Crystal record: Ir2Co3Ag (P3m1)

The starting structure is that of Co (P6_3/mmc), with 1/6 of the Co replaced by Ag and 1/3 of the Co replaced by Ir in one ordered arrangement.

Method
The geometry is from PBEsol (VASP, 450 eV cutoff) under symmetry constraints. Values from the machine-learned potential PET-OMat-S, OFR2 (VASP) and r2SCAN (GPAW) follow a separate relaxation.

Computing times, on virtual CPUs of a shared Intel Xeon server
Method | k-points | One run
PBEsol (VASP) | 16×16×3 | not given
OFR2 (VASP) | 16×16×3 | not given
r2SCAN (GPAW) | 16×16×3 | 5.4 min on 8 CPUs
PET-OMat-S | n/a | under 1 s on 1 CPU
One run is the wall time to compute the 6-atom cell from scratch, at fixed geometry with those k-points, plus any analysis of its bands, orbitals and charges, which differs between methods.

OFR2 is an orbital-free form of r2SCAN, made for metals, which takes the density's Laplacian in place of the kinetic energy density. The density of states is a broadened average over interpolated bands, and can be 20% or more from the value at the Fermi level itself. Bulk Ir2Co3Ag was computed with parallel spins. At its relaxed geometry under PBEsol, the lower of two antiparallel starts ends within 15 meV per magnetic atom, so the true order is left open.

Properties
Property | PBEsol | PET-OMat-S | OFR2 | r2SCAN
Formation energy (eV/atom) | 0.173 | 0.148 | 0.166 | 0.132
Spin moment per atom (μB) | 0.98 | n/a | 1.05 | 1.16
Volume per atom (Å³) | 12.93 | 13.42 | 13.01 | 13.31
Bulk modulus (GPa) | n/a | 180 | n/a | n/a
Density of states at E_F (states/eV per atom) | 1.14 | n/a | 0.92 | 0.65

It has no band gap in PBEsol, and the states at the Fermi level are mainly Co d and Ir d.

Stability
At 0 K, PET-OMat-S finds no imaginary vibration at the zone centre. In PBEsol it is unstable against its elements.

Structure
The crystal is trigonal (P3m1). Its primitive cell in extended XYZ format, in Å:
6
Lattice="2.6513 0 0 -1.3256 2.2961 0 0 0 12.7483" pbc="T T T"
Co 1.326 0.765 3.253
Co 0 1.531 5.143
Co 1.326 0.765 11.881
Ag 0 1.531 9.638
Ir 0 1.531 1.163
Ir 1.326 0.765 7.167